GdPd9Ga2 (I41/amd)

The starting structure is that of NdCo9Si2 (I41/amd), with Nd replaced by Gd, Co replaced by Pd, and Si replaced by Ga.

Method
VASP relaxed the atoms and the lattice in PBE+U, with PBE PAW potentials (Ga_d, Pd, Gd), a 520 eV cutoff, Gaussian smearing of 0.1 eV, U = 6 eV on Gd f and 5×5×5 k-points along the computed cell's own vectors. The spins are collinear and spin–orbit coupling is left out, so no moment has an orbital part. An atom's moment is the part within a sphere round it, so the atoms' moments needn't add up to the cell's. In a test, a search of spin orders like the one below ended with antiparallel spins for three in four known antiferromagnets, and with parallel ones for seven in eight ferromagnets.

Computing times, on virtual CPUs of a shared Intel Xeon server
Method | k-points | Work | Runs | Total CPU time
PBE+U (VASP) | 5×5×5 | 1 cell of 24 atoms, relaxed | 3 | 4.9 h
A total includes any relaxation, mostly from another method's geometry, and further runs for band edges, spin states, other properties or references, whose cells and meshes can differ.

The PBE+U formation energy is against the pure elements, each relaxed by the same method, and has no fitted corrections. In a test on known compounds, such values lay typically 0.05 eV per atom from measured enthalpies, and over 0.18 in one case of ten. It doesn't show whether the crystal is stable against other compounds.

Structure
The crystal is tetragonal (I41/amd). Its 24-atom cell in JSON:
{"lattice_angstrom": [[-5.4479, 5.4479, 3.3872], [5.4479, -5.4479, 3.3872], [5.4479, 5.4479, -3.3872]], "species": ["Ga", "Ga", "Ga", "Ga", "Pd", "Pd", "Pd", "Pd", "Pd", "Pd", "Pd", "Pd", "Pd", "Pd", "Pd", "Pd", "Pd", "Pd", "Pd", "Pd", "Pd", "Pd", "Gd", "Gd"], "fractional": [[0.875, 0.625, 0.25], [0.375, 0.125, 0.75], [0.375, 0.625, 0.25], [0.375, 0.625, 0.75], [0.5, 0.5, 0.0], [0.25, 0.75, 0.5], [0.9305, 0.7483, 0.5719], [0.9305, 0.3586, 0.1822], [0.4983, 0.1805, 0.0719], [0.4983, 0.4264, 0.3178], [0.1764, 0.7483, 0.8178], [0.1764, 0.3586, 0.4281], [0.1086, 0.1805, 0.6822], [0.1086, 0.4264, 0.9281], [0.8195, 0.5017, 0.9281], [0.8195, 0.8914, 0.3178], [0.2517, 0.0695, 0.4281], [0.2517, 0.8236, 0.1822], [0.5736, 0.5017, 0.6822], [0.5736, 0.8914, 0.0719], [0.6414, 0.0695, 0.8178], [0.6414, 0.8236, 0.5719], [0.75, 0.25, 0.5], [0.0, 0.0, 0.0]]}

Spin moments in μB, in the same order of atoms:
PBE+U: 0.00 0.00 0.00 0.00 −0.01 −0.01 0.00 0.00 0.00 0.00 0.00 0.00 0.00 0.00 0.00 0.00 0.00 0.00 0.00 0.00 0.00 0.00 6.90 6.90

Results
Property | Method and value
Net spin moment of the 24-atom cell | PBE+U gives 14.31 μB
Formation energy | PBE+U gives −0.540 eV/atom
Volume | PBE+U gives 16.76 Å³ per atom

In PBE+U the state given has parallel spins, and no gap or one of under 0.1 eV. Its spins started with sizes of 7 μB on Gd. The crystal was first relaxed from a start with parallel spins, and one other pattern of signs was then tried at that geometry. The first state is the one given. The other had antiparallel spins that cancel, and lay within 1 meV per atom of Gd of it, above or below. So small a difference leaves the true order open. The relaxation kept the symmetry of the atoms and their starting spins. Any distortions of under 0.02 Å were then averaged out.